Relaxed structures: ZrPtGe

Films of ZrPtGe with (110) faces were cut to different thicknesses. Each has the bulk's composition, and bare surfaces. Indices refer to the conventional cell of the ordered crystal (F-43m). The in-plane lattice was held at the bulk's, and all atoms relaxed.

The (110) surface of ZrPtGe (F-43m), 4.3 Å film, relaxed in PBEsol (GPAW):
6
Lattice="6.1282 0 0 0 4.3333 0 0 0 15.1685" pbc="T T F"
Pt 1.524 0 6.506
Ge 6.082 2.167 6.47
Zr 3.118 2.167 6.645
Zr 0.054 0 8.524
Ge 3.018 0 8.699
Pt 4.588 2.167 8.662

The (110) surface of ZrPtGe (F-43m), 6.5 Å film, relaxed in PBEsol (GPAW):
9
Lattice="6.1282 0 0 0 4.3333 0 0 0 17.337" pbc="T T F"
Ge 0.085 2.167 6.532
Zr 3.078 2.167 6.476
Pt 1.547 0 6.629
Ge 3.039 0 8.668
Zr 6.038 0 8.668
Pt 4.483 2.167 8.668
Pt 1.547 0 10.708
Ge 0.085 2.167 10.805
Zr 3.078 2.167 10.86

The (110) surface of ZrPtGe (F-43m), 8.7 Å film, relaxed in PBEsol (GPAW):
12
Lattice="6.1282 0 0 0 4.3333 0 0 0 19.5055" pbc="T T F"
Ge 0.089 2.167 6.536
Zr 3.113 2.167 6.492
Pt 1.567 0 6.631
Ge 3.036 0 8.679
Zr 6.062 0 8.655
Pt 4.517 2.167 8.672
Pt 1.452 0 10.833
Ge 6.101 2.167 10.827
Zr 2.998 2.167 10.851
Pt 4.631 2.167 12.874
Zr 0.049 0 13.014
Ge 3.153 0 12.969

The (110) surface of ZrPtGe (F-43m), 10.8 Å film, relaxed in PBEsol (GPAW):
15
Lattice="6.1282 0 0 0 4.3333 0 0 0 21.674" pbc="T T F"
Ge 0.112 2.167 6.546
Zr 3.123 2.167 6.481
Pt 1.579 0 6.633
Ge 3.048 0 8.676
Zr 6.074 0 8.664
Pt 4.52 2.167 8.666
Pt 1.496 0 10.837
Zr 3.003 2.167 10.837
Ge 6.081 2.167 10.837
Ge 3.048 0 12.998
Zr 6.074 0 13.01
Pt 4.52 2.167 13.008
Pt 1.579 0 15.041
Ge 0.112 2.167 15.128
Zr 3.123 2.167 15.193
